Relaxed structures: Al2Sc5N7

The amount of C in Al2Sc5N7 was varied, by putting it in place of one N atom (site 3 of 4) in cells of 28 and 14 atoms. In each cell the atoms and the lattice relaxed.

C substituting for N (site 3 of 4) in Al2Sc5N7 (I-4m2), 7.14% C, spin-polarized, relaxed in PBEsol (VASP):
28
Lattice="-3.3268 3.3621 0 -3.3268 -3.3621 0 -1.6634 -1.681 16.5704" pbc="T T T"
N -1.663 0 1.25
C -4.99 0 1.306
Al -4.99 -1.747 2.299
Al -1.663 -1.615 2.299
N -3.327 -1.681 3.309
N -3.327 1.681 3.309
Sc -6.639 0 4.535
Sc -3.342 0 4.535
N -4.99 0 5.801
N -1.663 0 5.781
Sc -4.99 -1.685 7.033
Sc -1.663 -1.677 7.033
N -6.654 -1.681 8.295
N -3.327 -1.681 8.295
Sc -6.653 0 9.539
Sc -3.327 0 9.539
N -4.99 -3.362 10.799
N -4.99 0 10.8
Sc -4.989 -1.681 12.037
Sc -1.665 -1.681 12.037
N -6.654 -1.681 13.287
N -3.327 -1.681 13.292
Al -6.654 -0.005 14.281
Al -3.327 0.005 14.281
N -4.99 -3.362 15.281
N -4.99 0 15.281
Sc -4.976 -1.681 16.509
Sc -1.677 -1.681 16.509

C substituting for N (site 3 of 4) in Al2Sc5N7 (I-4m2), 14.3% C, spin-polarized, relaxed in PBEsol (VASP):
14
Lattice="0 -3.3628 0 -3.3149 0 0 1.6574 -1.6814 -16.822" pbc="T T T"
C 0 -1.681 -15.529
Al 0 -3.363 -14.403
N -1.657 -3.363 -13.378
Sc -1.657 -1.681 -12.154
N 0 -1.681 -10.893
Sc 0 -3.363 -9.652
N -1.657 -3.363 -8.383
Sc -1.657 -1.681 -7.141
N 0 -1.681 -5.874
Sc 0 -3.363 -4.639
N -1.657 -3.363 -3.379
Al -1.657 -1.681 -2.388
N 0 -1.681 -1.382
Sc 0 -3.363 -0.149
